Relaxed structures from a DFT study of interstitial F in MoS2 (R3m)

They can include metastable forms and reference structures, such as a clean host or a free molecule. Learned potentials proposed many of the starting structures, and made any amorphous part.

A periodic cell (FMo16S32, charge -1), relaxed in HSE06:
49
Lattice="6.3508 -3.6667 -6.1949 0 7.3333 -6.1949 6.3508 3.6667 6.1949" pbc="T T T"
F 7.932 4.588 -9.397
S 4.78 0.946 -7.716
S 7.938 0.954 -7.693
S 3.207 3.667 -7.713
S 4.792 6.397 -7.691
S 11.086 6.398 -7.691
S 6.357 3.67 -7.634
S 9.523 3.669 -7.636
S 7.94 6.403 -7.638
Mo 3.179 1.833 -6.182
Mo 6.348 1.831 -6.133
Mo 9.533 1.83 -6.134
Mo 4.761 4.577 -6.131
Mo 7.941 4.579 -6.091
Mo 11.12 4.576 -6.133
Mo 6.355 7.333 -6.136
Mo 9.525 7.333 -6.135
S 6.333 -1.821 -4.695
S 1.587 6.401 -4.685
S 4.748 0.889 -4.64
S 7.941 0.879 -4.62
S 3.147 3.664 -4.637
S 6.333 3.654 -4.574
S 9.548 3.652 -4.576
S 4.734 6.434 -4.621
S 7.94 6.437 -4.577
S 11.146 6.433 -4.622
S 3.178 1.834 -1.552
S 6.368 1.801 -1.525
S 9.511 1.801 -1.524
S 4.748 4.612 -1.522
S 7.94 4.583 -1.52
S 6.322 7.333 -1.519
S 7.94 10.08 -1.549
Mo 3.175 -0.001 -0.005
Mo 1.589 2.749 -0.009
Mo 7.94 2.744 0.008
Mo 4.776 2.753 -0.027
Mo 11.104 2.753 -0.027
Mo 6.352 5.499 0.012
Mo 7.94 8.24 -0.019
S 3.195 1.847 1.5
S 7.94 4.579 1.541
S 6.341 1.857 1.552
S 9.538 1.857 1.553
S 4.781 4.557 1.553
S 6.382 7.33 1.558
S 6.349 5.501 4.643
Mo 6.354 3.665 6.189

A periodic cell (FMo16S32, charge +1), relaxed in DD-RSH-CAM:
49
Lattice="6.3508 -3.6667 -6.1949 0 7.3333 -6.1949 6.3508 3.6667 6.1949" pbc="T T T"
Mo 6.37 3.673 -12.356
S 4.757 0.919 -7.71
S 7.923 0.961 -7.738
S 3.175 3.661 -7.709
S 6.363 3.672 -7.701
S 9.527 3.651 -7.656
S 4.791 6.379 -7.733
S 7.925 6.425 -7.655
S 11.128 6.423 -7.653
Mo 7.853 -0.868 -6.227
Mo 3.176 1.833 -6.174
Mo 6.349 1.839 -6.173
Mo 9.527 1.812 -6.162
Mo 1.58 4.572 -6.171
Mo 4.773 4.571 -6.172
Mo 3.176 7.237 -6.221
Mo 6.333 7.341 -6.162
Mo 7.934 4.577 -6.141
Mo 11.121 4.576 -6.139
Mo 9.527 7.341 -6.14
S 6.339 -1.817 -4.641
S 4.755 0.917 -4.637
S 7.918 0.919 -4.638
S 9.526 3.649 -4.613
S 3.176 3.658 -4.635
S 6.344 3.659 -4.621
S 1.597 6.394 -4.637
S 4.756 6.393 -4.638
S 7.925 6.423 -4.615
S 11.128 6.423 -4.614
S 3.175 1.833 -1.504
S 6.397 1.824 -1.542
S 9.527 1.816 -1.51
S 12.656 1.824 -1.541
S 4.778 4.628 -1.543
S 7.945 4.586 -1.515
S 6.338 7.339 -1.504
S 7.91 10.046 -1.537
Mo 7.954 2.744 0.02
Mo 11.1 2.744 0.021
Mo 4.851 2.798 -0.033
Mo 6.355 5.506 0.022
S 3.176 1.838 1.21
S 9.527 1.843 1.575
S 6.364 1.85 1.553
S 4.785 4.585 1.556
S 7.948 4.584 1.558
S 6.36 7.324 1.575
F 3.18 1.843 2.742

A periodic cell (FMo16S32, net moment 1 μB), relaxed in DD-RSH-CAM:
49
Lattice="6.3508 -3.6667 -6.1949 0 7.3333 -6.1949 6.3508 3.6667 6.1949" pbc="T T T"
Mo 6.368 3.672 -12.347
S 4.762 0.916 -7.721
S 7.939 0.959 -7.745
S 3.175 3.666 -7.719
S 6.373 3.679 -7.701
S 4.799 6.394 -7.744
S 9.527 3.645 -7.636
S 7.918 6.428 -7.636
S 11.138 6.429 -7.631
Mo 3.176 1.832 -6.19
Mo 6.35 1.836 -6.185
Mo 9.527 1.816 -6.156
Mo 1.585 4.579 -6.183
Mo 4.768 4.579 -6.184
Mo 6.336 7.338 -6.156
Mo 7.936 4.579 -6.128
Mo 11.118 4.58 -6.126
Mo 9.527 7.336 -6.128
S 6.366 -1.805 -4.66
S 4.761 0.915 -4.654
S 7.923 0.888 -4.661
S 3.176 3.662 -4.652
S 1.622 6.416 -4.657
S 4.731 6.415 -4.658
S 9.526 3.642 -4.596
S 6.332 3.653 -4.626
S 7.919 6.427 -4.597
S 11.134 6.427 -4.595
S 3.175 1.831 -1.621
S 6.386 1.811 -1.55
S 9.526 1.803 -1.511
S 12.665 1.811 -1.549
S 4.761 4.625 -1.549
S 7.938 4.583 -1.526
S 6.328 7.346 -1.504
S 7.902 10.061 -1.547
Mo 3.176 -0.035 -0.069
Mo 1.56 2.764 -0.071
Mo 4.791 2.762 -0.07
Mo 7.946 2.744 0.007
Mo 11.107 2.744 0.008
Mo 6.352 5.502 0.01
S 3.174 1.835 1.278
S 6.336 1.86 1.534
S 4.779 4.554 1.535
S 7.942 4.581 1.541
S 9.526 1.854 1.568
S 6.371 7.319 1.57
F 3.193 1.845 3.1

A periodic cell (FMo16S32, charge -1), relaxed in DD-RSH-CAM:
49
Lattice="6.3508 -3.6667 -6.1949 0 7.3333 -6.1949 6.3508 3.6667 6.1949" pbc="T T T"
F 7.932 4.588 -9.397
S 4.78 0.946 -7.716
S 7.938 0.954 -7.692
S 3.207 3.667 -7.713
S 1.589 6.413 -7.744
S 4.792 6.397 -7.69
S 11.086 6.398 -7.69
S 6.357 3.67 -7.633
S 9.523 3.669 -7.636
S 7.94 6.403 -7.637
Mo 3.179 1.833 -6.182
Mo 6.348 1.831 -6.133
Mo 9.533 1.83 -6.134
Mo 4.761 4.577 -6.131
Mo 7.941 4.579 -6.091
Mo 11.12 4.576 -6.133
Mo 6.355 7.333 -6.136
Mo 9.525 7.333 -6.135
S 6.333 -1.821 -4.695
S 1.587 6.401 -4.685
S 4.748 0.889 -4.641
S 7.941 0.879 -4.621
S 3.147 3.664 -4.637
S 6.333 3.654 -4.575
S 9.548 3.652 -4.576
S 4.734 6.434 -4.621
S 7.94 6.437 -4.577
S 11.146 6.433 -4.622
S 3.178 1.834 -1.552
S 6.368 1.801 -1.525
S 9.511 1.801 -1.524
S 4.748 4.612 -1.522
S 7.94 4.583 -1.52
S 6.322 7.333 -1.519
Mo 3.175 -0.001 -0.005
Mo 1.589 2.749 -0.009
Mo 7.941 2.744 0.008
Mo 4.776 2.753 -0.027
Mo 11.104 2.753 -0.027
Mo 6.352 5.499 0.012
Mo 7.94 8.24 -0.019
S 3.195 1.847 1.5
S 7.94 4.579 1.541
S 6.341 1.857 1.552
S 9.538 1.857 1.552
S 4.781 4.557 1.553
S 6.382 7.33 1.557
S 6.348 5.501 4.643
Mo 6.354 3.665 6.189
